Monoclinic BeMg3SeTe2S from first principles

This crystal was modelled from BeZn3SeTe3 (Cm; itself made from ZnTe by substitution) by replacing Zn by Mg, then replacing 33.3% of the Te by S in an ordered pattern.

How was it computed?
The geometry is from r2SCAN (our DFT code, 500 eV cutoff) under symmetry constraints. Single-point runs followed with the hybrid HSE06 (VASP). Values from PBEsol (our DFT code) follow a separate relaxation.

Computing times, on virtual CPUs of a shared AMD EPYC server
Method | k-points | One run
r2SCAN (our DFT code) | 6×4×6 | 96 s on 1 CPU
PBEsol (our DFT code) | 6×4×6 | 59 s on 1 CPU
r2SCAN+D3(BJ) (our DFT code) | 6×4×6 | 52 s on 1 CPU
TASK (GPAW) | 6×4×6 | not given
PBEsol0 (VASP) | 3×2×3 | not given
HSE06 (VASP) | 3×2×3 | not given
One run is the wall time to compute the 8-atom cell from scratch, at fixed geometry with those k-points, plus any analysis of its bands, orbitals and charges, which differs between methods.

A machine-learned potential finds that this structure, once disturbed, distorts and gains at least 35 meV per atom. Spin-orbit coupling is left out of the properties listed below, though the crystal holds Te. The formation energy's elemental references include the S8 molecule.

Where are the atoms?
The crystal is monoclinic (Cm). Its primitive cell in fractional coordinates:
a, b, c = 4.197, 7.252, 8.069 Å; α, β, γ = 63.32°, 105.07°, 90°
Be 0.5024 0.1675 0.0047
Mg 0.7749 0.5819 0.5498
Mg 0.9978 0.6438 0.9956
Mg 0.2303 0.0923 0.4606
Se 0.6662 0.9963 0.3324
S 0.9547 0.3541 0.9094
Te 0.1927 0.494 0.3854
Te 0.431 0.9201 0.862

What does the calculation predict?
Property | r2SCAN | HSE06 | PBEsol
Band gap (eV) | 2.02 | 2.35 | 1.38
Formation energy (eV/atom) | −1.018 | n/a | −0.818
Volume per atom (Å³) | 26.24 | n/a | 25.75
Harmonic-mean electron mass (m_e) | 0.307 | n/a | 0.256

In r2SCAN the gap is indirect; the valence edge is mainly Te p. TASK in the program GPAW disagrees on the band gap, giving 3.14 eV. The hybrid PBEsol0 in the program VASP disagrees on the band gap, giving 2.94 eV.

What is known of its stability?
At 0 K, r2SCAN finds it unstable, with imaginary vibration at the zone centre (down to 175i cm⁻¹).